Relaxed structures: Ca2MgY

In Ca2MgY, every Mg atom was replaced by Zn or Ag. Each began in the structure of Ca2MgY, and the atoms and the lattice relaxed within its symmetry.

Ca2MgY (P4mm), relaxed in PBEsol (our DFT code):
{"group": "P4mm", "cell": {"a": 3.757, "c": 9.384}, "sites": [["Ca", "1a", 0, 0, 0.9997], ["Ca", "1b", 0.5, 0.5, 0.3053], ["Mg", "1b", 0.5, 0.5, 0.7808], ["Y", "1a", 0, 0, 0.5827]]}

Ca2MgY (P4mm), relaxed in WC (GPAW):
{"group": "P4mm", "cell": {"a": 3.753, "c": 9.417}, "sites": [["Ca", "1a", 0, 0, 0.9999], ["Ca", "1b", 0.5, 0.5, 0.3058], ["Mg", "1b", 0.5, 0.5, 0.7803], ["Y", "1a", 0, 0, 0.5825]]}

Ca2MgY (P4mm), relaxed in TPSS (VASP):
{"group": "P4mm", "cell": {"a": 3.796, "c": 9.484}, "sites": [["Ca", "1a", 0, 0, 0.9989], ["Ca", "1b", 0.5, 0.5, 0.3043], ["Mg", "1b", 0.5, 0.5, 0.7814], ["Y", "1a", 0, 0, 0.584]]}

Ca2MgY (P4mm), relaxed in mBEEF (VASP):
{"group": "P4mm", "cell": {"a": 3.828, "c": 9.658}, "sites": [["Ca", "1a", 0, 0, 0.9967], ["Ca", "1b", 0.5, 0.5, 0.3012], ["Mg", "1b", 0.5, 0.5, 0.782], ["Y", "1a", 0, 0, 0.5886]]}

Ca2ZnY (P4mm), relaxed in PBEsol (our DFT code):
{"group": "P4mm", "cell": {"a": 3.602, "c": 9.294}, "sites": [["Ca", "1a", 0, 0, 0.9783], ["Ca", "1b", 0.5, 0.5, 0.3065], ["Y", "1a", 0, 0, 0.6063], ["Zn", "1b", 0.5, 0.5, 0.7774]]}

Ca2ZnY (P4mm), relaxed in TPSS (VASP):
{"group": "P4mm", "cell": {"a": 3.636, "c": 9.364}, "sites": [["Ca", "1a", 0, 0, 0.9795], ["Ca", "1b", 0.5, 0.5, 0.3058], ["Y", "1a", 0, 0, 0.6057], ["Zn", "1b", 0.5, 0.5, 0.7775]]}

Ca2ZnY (P4mm), relaxed in mBEEF (VASP):
{"group": "P4mm", "cell": {"a": 3.654, "c": 9.602}, "sites": [["Ca", "1a", 0, 0, 0.9784], ["Ca", "1b", 0.5, 0.5, 0.3035], ["Y", "1a", 0, 0, 0.6077], ["Zn", "1b", 0.5, 0.5, 0.779]]}

Ca2AgY (P4mm), relaxed in WC (GPAW):
{"group": "P4mm", "cell": {"a": 3.646, "c": 9.294}, "sites": [["Ag", "1b", 0.5, 0.5, 0.7762], ["Ca", "1a", 0, 0, 0.9809], ["Ca", "1b", 0.5, 0.5, 0.3071], ["Y", "1a", 0, 0, 0.6043]]}

Ca2AgY (P4mm), relaxed in TPSS (VASP):
{"group": "P4mm", "cell": {"a": 3.688, "c": 9.374}, "sites": [["Ag", "1b", 0.5, 0.5, 0.7768], ["Ca", "1a", 0, 0, 0.9819], ["Ca", "1b", 0.5, 0.5, 0.3062], ["Y", "1a", 0, 0, 0.6036]]}

Ca2AgY (P4mm), relaxed in mBEEF (VASP):
{"group": "P4mm", "cell": {"a": 3.723, "c": 9.614}, "sites": [["Ag", "1b", 0.5, 0.5, 0.7738], ["Ca", "1a", 0, 0, 0.979], ["Ca", "1b", 0.5, 0.5, 0.3069], ["Y", "1a", 0, 0, 0.6088]]}

Ca2AgY (P4mm), held on the lattice of Ca2MgY, relaxed in r2SCAN (our DFT code):
{"group": "P4mm", "cell": {"a": 3.814, "c": 9.611}, "sites": [["Ag", "1b", 0.5, 0.5, 0.7705], ["Ca", "1a", 0, 0, 0.9769], ["Ca", "1b", 0.5, 0.5, 0.3109], ["Y", "1a", 0, 0, 0.6102]]}

Ca2AgY (P4mm), held on the lattice of Ca2MgY, relaxed in PBEsol (our DFT code):
{"group": "P4mm", "cell": {"a": 3.757, "c": 9.384}, "sites": [["Ag", "1b", 0.5, 0.5, 0.771], ["Ca", "1a", 0, 0, 0.978], ["Ca", "1b", 0.5, 0.5, 0.3115], ["Y", "1a", 0, 0, 0.608]]}

Ca2AgY (P4mm), held on the lattice of Ca2MgY, relaxed in TPSS (VASP):
{"group": "P4mm", "cell": {"a": 3.797, "c": 9.484}, "sites": [["Ag", "1b", 0.5, 0.5, 0.771], ["Ca", "1a", 0, 0, 0.9793], ["Ca", "1b", 0.5, 0.5, 0.3111], ["Y", "1a", 0, 0, 0.607]]}

Ca2AgY (P4mm), held on the lattice of Ca2MgY, relaxed in mBEEF (VASP):
{"group": "P4mm", "cell": {"a": 3.826, "c": 9.661}, "sites": [["Ag", "1b", 0.5, 0.5, 0.7694], ["Ca", "1a", 0, 0, 0.9779], ["Ca", "1b", 0.5, 0.5, 0.3092], ["Y", "1a", 0, 0, 0.612]]}
